Relaxed structures: BaCaMg

One point defect at a time was put into BaCaMg: Mg vacancy; Ca vacancy; Ba vacancy. The perfect cell has 27 atoms. Its lattice was held, and the atoms relaxed.

BaCaMg (I4mm), relaxed in PBEsol:
{"group": "I4mm", "cell": {"a": 4.11, "c": 14.077}, "sites": [["Ba", "2a", 0, 0, 0.9997], ["Ca", "2a", 0, 0, 0.7125], ["Mg", "2a", 0, 0, 0.3367]]}

A neutral Mg vacancy in BaCaMg (I4mm), 27-atom cell, relaxed in r2SCAN:
{"group": "I4mm", "cell": {"a": 12.548, "c": 14.496}, "sites": [["Ba", "2a", 0, 0, 0.9916], ["Ba", "8c", 0.1663, 0.1663, 0.4976], ["Ba", "8d", 0, 0.3309, 0.0003], ["Ca", "2a", 0, 0, 0.7157], ["Ca", "8c", 0.1617, 0.1617, 0.2185], ["Ca", "8d", 0, 0.3303, 0.713], ["Mg", "8c", 0.17, 0.17, 0.8334], ["Mg", "8d", 0, 0.3443, 0.3362]]}

A neutral Mg vacancy in BaCaMg (I4mm), 27-atom cell, relaxed in PBEsol:
{"group": "I4mm", "cell": {"a": 12.329, "c": 14.077}, "sites": [["Ba", "2a", 0, 0, 0.9931], ["Ba", "8c", 0.166, 0.166, 0.4986], ["Ba", "8d", 0, 0.3308, 0.0014], ["Ca", "2a", 0, 0, 0.7141], ["Ca", "8c", 0.1617, 0.1617, 0.2159], ["Ca", "8d", 0, 0.3306, 0.7104], ["Mg", "8c", 0.1698, 0.1698, 0.8352], ["Mg", "8d", 0, 0.3439, 0.3375]]}

A neutral Ca vacancy in BaCaMg (I4mm), 27-atom cell, relaxed in r2SCAN:
{"group": "I4mm", "cell": {"a": 12.548, "c": 14.496}, "sites": [["Ba", "2a", 0, 0, 0.3557], ["Ba", "8c", 0.1672, 0.1672, 0.8382], ["Ba", "8d", 0, 0.3266, 0.3259], ["Ca", "8c", 0.1746, 0.1746, 0.5571], ["Ca", "8d", 0, 0.3453, 0.046], ["Mg", "2a", 0, 0, 0.6692], ["Mg", "8c", 0.1352, 0.1352, 0.15], ["Mg", "8d", 0, 0.3312, 0.6752]]}

A neutral Ca vacancy in BaCaMg (I4mm), 27-atom cell, relaxed in PBEsol:
{"group": "I4mm", "cell": {"a": 12.329, "c": 14.077}, "sites": [["Ba", "2a", 0, 0, 0.3545], ["Ba", "8c", 0.1668, 0.1668, 0.84], ["Ba", "8d", 0, 0.326, 0.3271], ["Ca", "8c", 0.1738, 0.1738, 0.5545], ["Ca", "8d", 0, 0.3459, 0.0432], ["Mg", "2a", 0, 0, 0.6703], ["Mg", "8c", 0.1373, 0.1373, 0.1507], ["Mg", "8d", 0, 0.3311, 0.6769]]}

A neutral Ba vacancy in BaCaMg (I4mm), 27-atom cell, relaxed in r2SCAN:
{"group": "I4mm", "cell": {"a": 12.548, "c": 14.496}, "sites": [["Ba", "8c", 0.1669, 0.1669, 0.5019], ["Ba", "8d", 0, 0.3167, 0.9961], ["Ca", "2a", 0, 0, 0.7146], ["Ca", "8c", 0.1626, 0.1626, 0.2209], ["Ca", "8d", 0, 0.3391, 0.7099], ["Mg", "2a", 0, 0, 0.3482], ["Mg", "8c", 0.1691, 0.1691, 0.8242], ["Mg", "8d", 0, 0.3374, 0.3415]]}

A neutral Ba vacancy in BaCaMg (I4mm), 27-atom cell, relaxed in PBEsol:
{"group": "I4mm", "cell": {"a": 12.329, "c": 14.077}, "sites": [["Ba", "8c", 0.1678, 0.1678, 0.5013], ["Ba", "8d", 0, 0.32, 0.9986], ["Ca", "2a", 0, 0, 0.7056], ["Ca", "8c", 0.1644, 0.1644, 0.2181], ["Ca", "8d", 0, 0.3376, 0.708], ["Mg", "2a", 0, 0, 0.3487], ["Mg", "8c", 0.165, 0.165, 0.8287], ["Mg", "8d", 0, 0.3378, 0.3418]]}
